Relaxed structures: HfZr2C3

Films of HfZr2C3 with (10-10) faces were cut to different thicknesses. Each has the bulk's composition, and bare surfaces. Indices refer to the conventional cell of the ordered crystal (P-3m1). On the cubic axes of the simpler crystal in which Zr and Hf aren't told apart, (10-10) is of the type {211}. The in-plane lattice was held at the bulk's, and all atoms relaxed.

HfZr2C3 (P-3m1), relaxed in r2SCAN:
{"group": "P-3m1", "cell": {"a": 3.315, "c": 8.119}, "sites": [["C", "1b", 0, 0, 0.5], ["C", "2d", "1/3", "2/3", 0.8365], ["Hf", "1a", 0, 0, 0], ["Zr", "2d", "1/3", "2/3", 0.3321]]}

HfZr2C3 (P-3m1), relaxed in r2SCAN+rVV10+SOC:
{"group": "P-3m1", "cell": {"a": 3.307, "c": 8.102}, "sites": [["C", "1b", 0, 0, 0.5], ["C", "2d", "1/3", "2/3", 0.8367], ["Hf", "1a", 0, 0, 0], ["Zr", "2d", "1/3", "2/3", 0.332]]}

The (10-10) surface of HfZr2C3 (P-3m1), 5.7 Å film, relaxed in r2SCAN:
12
Lattice="3.3148 0 0 0 8.1193 0 0 0 17.7443" pbc="T T F"
Zr 0 2.659 6.745
C 0 7.012 6.728
C 1.657 3.852 7.395
Hf 1.657 8.07 7.483
Zr 0 5.464 8.2
C 0 1.402 8.498
C 1.657 6.717 9.247
Zr 1.657 2.655 9.544
Hf 0 0.049 10.261
C 0 4.268 10.349
C 1.657 1.107 11.016
Zr 1.657 5.46 11

The (10-10) surface of HfZr2C3 (P-3m1), 5.7 Å film, relaxed in PBEsol:
12
Lattice="3.2869 0 0 0 8.0507 0 0 0 17.7443" pbc="T T F"
Zr 0 2.643 6.743
C 0 6.922 6.716
C 1.643 3.832 7.423
Hf 1.643 8.013 7.483
Zr 0 5.404 8.233
C 0 1.366 8.485
C 1.643 6.685 9.259
Zr 1.643 2.646 9.512
Hf 0 0.038 10.261
C 0 4.219 10.321
C 1.643 1.128 11.028
Zr 1.643 5.408 11.001

The (10-10) surface of HfZr2C3 (P-3m1), 5.7 Å film, relaxed in r2SCAN+rVV10+SOC:
12
Lattice="3.3074 0 0 0 8.1015 0 0 0 17.7443" pbc="T T F"
Zr 0 2.65 6.742
C 0 6.997 6.725
C 1.654 3.845 7.4
Hf 1.654 8.057 7.486
Zr 0 5.45 8.204
C 0 1.394 8.497
C 1.654 6.707 9.247
Zr 1.654 2.651 9.541
Hf 0 0.045 10.259
C 0 4.257 10.344
C 1.654 1.104 11.019
Zr 1.654 5.451 11.003

The (10-10) surface of HfZr2C3 (P-3m1), 8.5 Å film, relaxed in r2SCAN:
18
Lattice="3.3148 0 0 0 8.1193 0 0 0 20.5908" pbc="T T F"
Zr 0 2.724 6.671
C 0 6.968 6.739
C 1.657 3.89 7.357
Hf 1.657 8.076 7.52
Zr 0 5.471 8.263
C 0 1.388 8.382
C 1.657 6.794 9.314
Zr 1.657 2.705 9.425
Hf 0 0 10.295
C 0 4.06 10.295
Zr 1.657 5.415 11.166
C 1.657 1.325 11.277
C 0 6.731 12.209
Zr 0 2.648 12.327
Hf 1.657 0.043 13.07
C 1.657 4.229 13.234
C 0 1.151 13.852
Zr 0 5.396 13.92

The (10-10) surface of HfZr2C3 (P-3m1), 8.5 Å film, relaxed in PBEsol:
18
Lattice="3.2869 0 0 0 8.0507 0 0 0 20.5908" pbc="T T F"
Zr 0 2.708 6.684
C 0 6.897 6.743
C 1.643 3.875 7.389
Hf 1.643 8.016 7.541
Zr 0 5.407 8.31
C 0 1.37 8.386
C 1.643 6.735 9.321
Zr 1.643 2.68 9.422
Hf 0 0 10.295
C 0 4.025 10.295
Zr 1.643 5.37 11.169
C 1.643 1.316 11.27
C 0 6.681 12.205
Zr 0 2.644 12.28
Hf 1.643 0.035 13.05
C 1.643 4.175 13.202
C 0 1.153 13.848
Zr 0 5.343 13.907

The (10-10) surface of HfZr2C3 (P-3m1), 8.5 Å film, relaxed in r2SCAN+rVV10+SOC:
18
Lattice="3.3074 0 0 0 8.1015 0 0 0 20.5908" pbc="T T F"
Zr 0 2.714 6.669
C 0 6.956 6.739
C 1.654 3.884 7.362
Hf 1.654 8.062 7.527
Zr 0 5.455 8.27
C 0 1.382 8.385
C 1.654 6.78 9.316
Zr 1.654 2.698 9.425
Hf 0 0 10.295
C 0 4.051 10.295
Zr 1.654 5.403 11.166
C 1.654 1.322 11.275
C 0 6.72 12.205
Zr 0 2.646 12.321
Hf 1.654 0.039 13.064
C 1.654 4.217 13.229
C 0 1.146 13.852
Zr 0 5.388 13.922

The (10-10) surface of HfZr2C3 (P-3m1), 11.4 Å film, relaxed in r2SCAN:
24
Lattice="3.3148 0 0 0 8.1193 0 0 0 23.4374" pbc="T T F"
Zr 0 2.732 6.641
C 0 6.968 6.726
C 1.657 3.889 7.338
Hf 1.657 8.069 7.518
Zr 0 5.471 8.277
C 0 1.397 8.354
C 1.657 6.785 9.3
Zr 1.657 2.707 9.384
Hf 0 0.007 10.328
C 0 4.071 10.287
C 1.657 1.313 11.241
Zr 1.657 5.414 11.194
Zr 0 2.705 12.243
C 0 6.806 12.197
Hf 1.657 8.112 13.11
C 1.657 4.048 13.15
C 0 1.335 14.137
Zr 0 5.413 14.054
C 1.657 6.723 15.084
Zr 1.657 2.648 15.161
Hf 0 0.05 15.92
C 0 4.23 16.099
C 1.657 1.151 16.711
Zr 1.657 5.388 16.797

The (10-10) surface of HfZr2C3 (P-3m1), 11.4 Å film, relaxed in PBEsol:
24
Lattice="3.2869 0 0 0 8.0507 0 0 0 23.4374" pbc="T T F"
Zr 0 2.715 6.671
C 0 6.901 6.742
C 1.643 3.878 7.383
Hf 1.643 8.013 7.552
Zr 0 5.41 8.329
C 0 1.376 8.374
C 1.643 6.729 9.322
Zr 1.643 2.687 9.4
Hf 0 0.006 10.337
C 0 4.037 10.292
C 1.643 1.31 11.244
Zr 1.643 5.372 11.209
Zr 0 2.678 12.229
C 0 6.741 12.193
C 1.643 4.013 13.145
Hf 1.643 8.044 13.101
Zr 0 5.363 14.037
C 0 1.321 14.115
Zr 1.643 2.641 15.108
C 1.643 6.674 15.063
Hf 0 0.038 15.885
C 0 4.173 16.054
C 1.643 1.15 16.696
Zr 1.643 5.336 16.767

The (10-10) surface of HfZr2C3 (P-3m1), 11.4 Å film, relaxed in r2SCAN+rVV10+SOC:
24
Lattice="3.3074 0 0 0 8.1015 0 0 0 23.4374" pbc="T T F"
Zr 0 2.722 6.644
C 0 6.955 6.73
C 1.654 3.884 7.347
Hf 1.654 8.056 7.526
Zr 0 5.456 8.285
C 0 1.389 8.361
C 1.654 6.771 9.306
Zr 1.654 2.7 9.388
Hf 0 0.007 10.329
C 0 4.062 10.288
C 1.654 1.31 11.242
Zr 1.654 5.404 11.197
Zr 0 2.698 12.241
C 0 6.791 12.196
C 1.654 4.04 13.149
Hf 1.654 8.095 13.108
Zr 0 5.401 14.05
C 0 1.33 14.132
C 1.654 6.712 15.076
Zr 1.654 2.645 15.152
Hf 0 0.045 15.911
C 0 4.218 16.091
C 1.654 1.146 16.707
Zr 1.654 5.379 16.794

The (10-10) surface of HfZr2C3 (P-3m1), 14.2 Å film, relaxed in r2SCAN:
30
Lattice="3.3148 0 0 0 8.1193 0 0 0 26.284" pbc="T T F"
Zr 0 2.744 6.624
C 0 6.969 6.705
C 1.657 3.897 7.325
Hf 1.657 8.074 7.504
C 0 1.395 8.325
Zr 0 5.479 8.268
C 1.657 6.791 9.287
Zr 1.657 2.714 9.371
Hf 0 0.004 10.325
C 0 4.067 10.267
C 1.657 1.321 11.221
Zr 1.657 5.421 11.205
Zr 0 2.704 12.211
C 0 6.794 12.177
Hf 1.657 0 13.142
C 1.657 4.06 13.142
C 0 1.325 14.107
Zr 0 5.415 14.073
Zr 1.657 2.698 15.079
C 1.657 6.798 15.063
C 0 4.052 16.017
Hf 0 8.116 15.959
Zr 1.657 5.405 16.913
C 1.657 1.328 16.997
Zr 0 2.64 18.016
C 0 6.724 17.959
Hf 1.657 0.045 18.78
C 1.657 4.223 18.959
C 0 1.151 19.579
Zr 0 5.375 19.66

The (10-10) surface of HfZr2C3 (P-3m1), 14.2 Å film, relaxed in PBEsol:
30
Lattice="3.2869 0 0 0 8.0507 0 0 0 26.284" pbc="T T F"
Zr 0 2.724 6.668
C 0 6.901 6.734
C 1.643 3.884 7.383
Hf 1.643 8.018 7.55
Zr 0 5.418 8.332
C 0 1.375 8.364
C 1.643 6.736 9.32
Zr 1.643 2.694 9.4
Hf 0 0.005 10.346
C 0 4.037 10.286
C 1.643 1.317 11.238
Zr 1.643 5.379 11.23
Zr 0 2.682 12.214
C 0 6.733 12.188
Hf 1.643 0 13.142
C 1.643 4.025 13.142
C 0 1.318 14.096
Zr 0 5.369 14.07
C 1.643 6.734 15.046
Zr 1.643 2.671 15.054
Hf 0 8.045 15.938
C 0 4.014 15.998
Zr 1.643 5.357 16.884
C 1.643 1.315 16.964
C 0 6.675 17.92
Zr 0 2.632 17.952
Hf 1.643 0.033 18.734
C 1.643 4.167 18.901
C 0 1.149 19.55
Zr 0 5.326 19.616

The (10-10) surface of HfZr2C3 (P-3m1), 14.2 Å film, relaxed in r2SCAN+rVV10+SOC:
30
Lattice="3.3074 0 0 0 8.1015 0 0 0 26.284" pbc="T T F"
Zr 0 2.734 6.631
C 0 6.955 6.713
C 1.654 3.89 7.337
Hf 1.654 8.06 7.516
C 0 1.388 8.337
Zr 0 5.463 8.28
C 1.654 6.777 9.295
Zr 1.654 2.707 9.378
Hf 0 0.003 10.33
C 0 4.059 10.272
C 1.654 1.317 11.226
Zr 1.654 5.411 11.21
Zr 0 2.697 12.212
C 0 6.78 12.18
Hf 1.654 0 13.142
C 1.654 4.051 13.142
C 0 1.321 14.104
Zr 0 5.404 14.072
Zr 1.654 2.691 15.074
C 1.654 6.784 15.058
C 0 4.043 16.012
Hf 0 8.098 15.954
Zr 1.654 5.394 16.906
C 1.654 1.325 16.989
C 0 6.714 17.947
Zr 0 2.638 18.004
Hf 1.654 0.041 18.768
C 1.654 4.211 18.947
C 0 1.146 19.571
Zr 0 5.368 19.653
